Relaxed structures: HfSiC2

Biaxial strain was applied to HfSiC2 in the (0001) plane. Positive strain is tensile. Indices refer to the conventional cell of the ordered crystal (R3m). The atoms and the rest of the lattice relaxed, so that the only stress is the imposed one.

HfSiC2 (R3m), +0.75% biaxial strain in the (0001) plane, relaxed in PBE (VASP):
{"group": "R3m", "cell": {"a": 3.335, "c": 16.725}, "sites": [["C", "3a", 0, 0, 0.5101], ["C", "3a", 0, 0, 0.9918], ["Hf", "3a", 0, 0, 0.1246], ["Si", "3a", 0, 0, 0.6236]]}

HfSiC2 (R3m), +1.5% biaxial strain in the (0001) plane, relaxed in PBE (VASP):
{"group": "R3m", "cell": {"a": 3.36, "c": 16.658}, "sites": [["C", "3a", 0, 0, 0.0081], ["C", "3a", 0, 0, 0.4903], ["Hf", "3a", 0, 0, 0.8751], ["Si", "3a", 0, 0, 0.3765]]}

HfSiC2 (R3m), +2.25% biaxial strain in the (0001) plane, relaxed in PBE (VASP):
{"group": "R3m", "cell": {"a": 3.384, "c": 16.591}, "sites": [["C", "3a", 0, 0, 0.008], ["C", "3a", 0, 0, 0.4908], ["Hf", "3a", 0, 0, 0.8747], ["Si", "3a", 0, 0, 0.3766]]}

HfSiC2 (R3m), +2.25% biaxial strain in the (0001) plane, other dimensions held, relaxed in PBE (VASP):
{"group": "R3m", "cell": {"a": 3.384, "c": 16.791}, "sites": [["C", "3a", 0, 0, 0.0079], ["C", "3a", 0, 0, 0.4905], ["Hf", "3a", 0, 0, 0.8749], ["Si", "3a", 0, 0, 0.3768]]}
